Computed properties of Pd8SeS (P-4)

This crystal was derived from Pd4Se (P-421c) by replacing 50% of the Se by S in an ordered pattern.

How was it computed?
We optimised the atoms and lattice with plane-wave r2SCAN in VASP, keeping the symmetry. We then ran the hybrid HSE06 (VASP) on the result. For comparison we relaxed it with PBEsol (VASP) and the machine-learned potential PET-MAD-S 1.6.

Computing times, on virtual CPUs of a shared AMD EPYC server
Method | k-points | One run
r2SCAN (VASP) | 7×7×6 | not given
r2SCAN (GPAW) | 7×7×6 | 7 min on 8 CPUs
PBEsol (VASP) | 7×7×6 | not given
MS0 (VASP) | 7×7×6 | not given
HSE06 (VASP) | 6×6×6 | not given
PET-MAD-S 1.6 | n/a | under 1 s on 1 CPU
PBEsol+DMFT (w2dynamics) | 8×8×6 | not given
One run is the wall time to compute the 10-atom cell from scratch, at fixed geometry with those k-points, plus any analysis of its bands, orbitals and charges, which differs between methods. HSE06 (VASP) takes its exact exchange from every second k-point along each axis. DMFT's k-points and times are for primitive cells, which can have fewer atoms, and one run covers its bands and all the iterations of its loop.

The formation energy's elemental references include the S8 molecule. HSE06 tends to make a metal's bands too wide and its moments too large, so a GGA is often nearer to measurement. The density of states is a broadened average over interpolated bands, and can be 20% or more from the value at the Fermi level itself.

Where are the atoms?
Tetragonal, P-4 (No. 81), with a = 5.216 Å, c = 5.660 Å
S 1a (0, 0, 0)
Se 1d (1/2, 1/2, 1/2)
Pd 4h (0.135, 0.261, 0.337), 4h (0.643, 0.227, 0.152)

What does the calculation predict?
Method | Formation energy (eV/atom) | Volume per atom (Å³) | Bulk modulus (GPa) | Density of states within 0.4 eV of E_F (states/eV per atom)
r2SCAN | −0.198 | 15.40 | n/a | 0.57
HSE06 | n/a | n/a | n/a | 0.36
PBEsol | −0.200 | 14.89 | n/a | 0.58
PET-MAD-S 1.6 | −0.205 | 15.46 | 141 | n/a

It has no band gap in r2SCAN, and the states at the Fermi level are mainly Pd d. It has none in HSE06 either. Dynamical mean-field theory (PBEsol+DMFT in w2dynamics; U = 5.1 eV and J = 0.7 eV on Pd d; a static U of 3 eV on S p and 3 eV on Se p) describes the paramagnet at 600 K. Such results depend on U and J, and some true Mott insulators stay metals. The paramagnet is a Fermi liquid. It has a mass enhancement of 1.1 and no large unscreened d moment.

What is known of its stability?
At 0 K, PET-MAD-S 1.6 finds no imaginary vibration in a supercell of 80 atoms.